Crystal record: LiBi2NbO6 (P21/c)

LiBi2NbO6 was built from LiLa2NbO6 (P21/c) by replacing La by Bi.

How was it computed?
We optimised the atoms and lattice with plane-wave HSE06 in our DFT code, keeping the symmetry. For comparison we relaxed it with r2SCAN (our DFT code) and the machine-learned potential SevenNet-0.

Computing times, on virtual CPUs of a shared AMD EPYC server
Method | k-points | One run
HSE06 (our DFT code) | 5×4×3 | 65 s on 4 CPUs
r2SCAN (our DFT code) | 5×4×3 | 69 s on 1 CPU
r2SCAN+D3(BJ) (our DFT code) | 5×4×3 | 75 s on 2 CPUs
DSH (our DFT code) | 3×2×2 | 79 s on 1 CPU
SevenNet-0 | n/a | under 1 s on 1 CPU
One run is the wall time to compute the 20-atom cell from scratch, at fixed geometry with those k-points, plus any analysis of its bands, orbitals and charges, which differs between methods. One run of DSH (our DFT code) leaves out the run for its permittivity.

A machine-learned potential finds that this structure, once disturbed, distorts and gains at least 14 meV per atom. Spin-orbit coupling is left out of the properties listed below, though the crystal holds Bi.

Where are the atoms?
The crystal is monoclinic, P21/c (No. 14), with a = 5.520 Å, b = 5.953 Å, c = 9.441 Å, β = 124.5°. Its sites are Li 2a (0, 0, 0); O 4e (0.856, 0.338, 0.052), 4e (0.291, 0.292, 0.442), 4e (0.622, 0.458, 0.242); Nb 2d (1/2, 0, 1/2); Bi 4e (0.245, 0.550, 0.251). Li has 6 O at 2.14 to 2.32 Å; Nb has 6 O at 1.98 to 2.00 Å; Bi has 8 O at 2.20 to 2.84 Å.

What is known of its stability?
At 0 K, PBEsol in our DFT code finds it unstable, with imaginary vibration at the zone centre (down to 44i cm⁻¹).

What does the calculation predict?
Property | HSE06 | r2SCAN | SevenNet-0
Band gap (eV) | 3.43 | 2.74 | n/a
Formation energy (eV/atom) | −1.824 | −1.991 | −1.856
Volume per atom (Å³) | 12.78 | 12.79 | 13.23
Harmonic-mean electron mass (m_e) | 0.676 | 0.729 | n/a
Harmonic-mean hole mass (m_e) | 0.84 | 0.96 | n/a
Highest TO phonon at Γ (cm⁻¹) | n/a | n/a | 641

In HSE06 the gap is direct. HLE17 in the program VASP has no result, as it failed a test of convergence.